Relaxed structures: WGeSi

Films of WGeSi with (010) faces were cut to different thicknesses. Each has the bulk's composition, and bare surfaces. Indices refer to the conventional cell of the ordered crystal (Cm). On the tetragonal axes of the simpler crystal in which Si and Ge aren't told apart, (010) is of the type {110}. The in-plane lattice was held at the bulk's, and all atoms relaxed.

WGeSi (Cm), relaxed in PBEsol (GPAW):
{"group": "Cm", "cell": {"a": 12.214, "b": 4.606, "c": 4.618, "beta": 101.02}, "sites": [["Ge", "2a", 0.2197, 0, 0.1122], ["Ge", "2a", 0.2789, 0.5, 0.8868], ["Ge", "2a", 0.4463, 0, 0.222], ["Si", "2a", 0.055, 0.5, 0.7812], ["Si", "2a", 0.1098, 0, 0.5498], ["Si", "2a", 0.3892, 0.5, 0.4522], ["W", "2a", 0.0009, 0, 0.9946], ["W", "2a", 0.1659, 0.5, 0.3393], ["W", "2a", 0.3343, 0, 0.6619]]}

The (010) surface of WGeSi (Cm), 4.6 Å film, relaxed in PBEsol (GPAW):
18
Lattice="12.2049 0.0012 0 -0.8644 4.5366 0 0 0 15.3024" pbc="T T F"
Ge 8.294 2.628 5.853
Ge 0.415 1.437 6.245
Ge 3.128 1.875 6.253
Si 7.476 0.091 6.476
Si 10.714 3.239 6.452
Si 3.953 4.288 6.545
W 10.004 0.721 6.683
W 5.868 2.185 6.803
W 1.181 3.955 6.893
W 7.715 1.688 8.41
W -0.667 4.453 8.5
W 3.469 2.989 8.62
Si 10.488 2.02 8.757
Si 0.942 2.359 8.827
Si 5.044 0.97 8.85
Ge 8.798 4.144 9.05
Ge 6.085 3.706 9.057
Ge 2.624 0.359 9.449

The (010) surface of WGeSi (Cm), 6.9 Å film, relaxed in PBEsol (GPAW):
27
Lattice="12.2049 0.0012 0 -0.8644 4.5366 0 0 0 17.6047" pbc="T T F"
Ge 0.41 1.187 6.325
Ge 3.11 1.852 6.271
Ge 8.242 2.699 6.252
Si 7.419 0.296 6.489
Si 3.95 4.261 6.537
Si 10.89 3.305 6.564
W 10.017 0.772 6.68
W 5.675 2.249 6.679
W 1.311 3.759 6.677
W 0.015 0.009 8.802
Ge 2.609 0.552 8.802
Si 5.22 1.043 8.802
W 7.866 1.514 8.802
Si 10.49 1.985 8.802
Si 0.864 2.535 8.802
W 3.469 3.053 8.802
Ge 6.102 3.548 8.802
Ge 8.744 3.99 8.802
W 10.017 0.772 10.925
W 5.675 2.249 10.926
W 1.311 3.759 10.927
Si 10.89 3.305 11.041
Si 7.419 0.296 11.116
Si 3.95 4.261 11.068
Ge 0.41 1.187 11.279
Ge 3.11 1.852 11.334
Ge 8.242 2.699 11.353

The (010) surface of WGeSi (Cm), 9.2 Å film, relaxed in PBEsol (GPAW):
36
Lattice="12.2049 0.0012 0 -0.8644 4.5366 0 0 0 19.9071" pbc="T T F"
Ge 3.119 1.855 6.248
Ge 0.409 1.169 6.297
Ge 8.241 2.708 6.294
Si 7.422 0.307 6.528
Si 10.884 3.315 6.531
Si 3.954 4.252 6.542
W 10.01 0.78 6.65
W 1.312 3.748 6.598
W 5.679 2.25 6.681
Ge 2.606 0.53 8.718
Si 0.866 2.541 8.735
Si 5.224 1.03 8.823
Si 10.486 1.995 8.796
W 3.489 3.054 8.827
Ge 6.102 3.542 8.829
Ge 8.743 4.012 8.78
W 11.339 4.52 8.814
W 7.85 1.501 8.86
W 1.315 3.769 11.047
W 10.024 0.787 11.08
Ge 0.432 1.273 11.078
Ge 3.072 1.743 11.127
W 5.669 2.251 11.093
Si 10.894 3.299 11.084
Si 3.952 4.263 11.111
Si 7.401 0.273 11.172
Ge 8.276 2.799 11.189
W -0.856 4.518 13.226
W 7.847 1.481 13.309
W 3.475 3.048 13.257
Si 5.213 1.046 13.376
Si 10.489 1.985 13.365
Si 0.888 2.575 13.379
Ge 2.57 0.439 13.613
Ge 6.079 3.438 13.61
Ge 8.79 4.123 13.659
